Relaxed structures: Sr2IrO4

In Sr2IrO4, every Ir atom was replaced by Zr, Mo or Rh. Each began in the structure of Sr2IrO4, and the atoms and the lattice relaxed within its symmetry.

Sr2IrO4 (I4/mmm), unstable to distortion according to a learned potential, relaxed in PBEsol (VASP):
{"group": "I4/mmm", "cell": {"a": 3.907, "c": 12.57}, "sites": [["Ir", "2a", 0, 0, 0], ["O", "4c", 0, 0.5, 0], ["O", "4e", 0, 0, 0.1631], ["Sr", "4e", 0, 0, 0.3541]]}

Sr2RhO4 (I4/mmm), spin-polarized, unstable to distortion according to a learned potential, relaxed in PBEsol (VASP):
{"group": "I4/mmm", "cell": {"a": 3.87, "c": 12.558}, "sites": [["O", "4c", 0, 0.5, 0], ["O", "4e", 0, 0, 0.1622], ["Rh", "2a", 0, 0, 0], ["Sr", "4e", 0, 0, 0.3545]]}

Sr2ZrO4 (I4/mmm), held on the lattice of Sr2IrO4, relaxed in PBEsol (VASP):
{"group": "I4/mmm", "cell": {"a": 3.907, "c": 12.57}, "sites": [["O", "4c", 0, 0.5, 0], ["O", "4e", 0, 0, 0.167], ["Sr", "4e", 0, 0, 0.3517], ["Zr", "2a", 0, 0, 0]]}
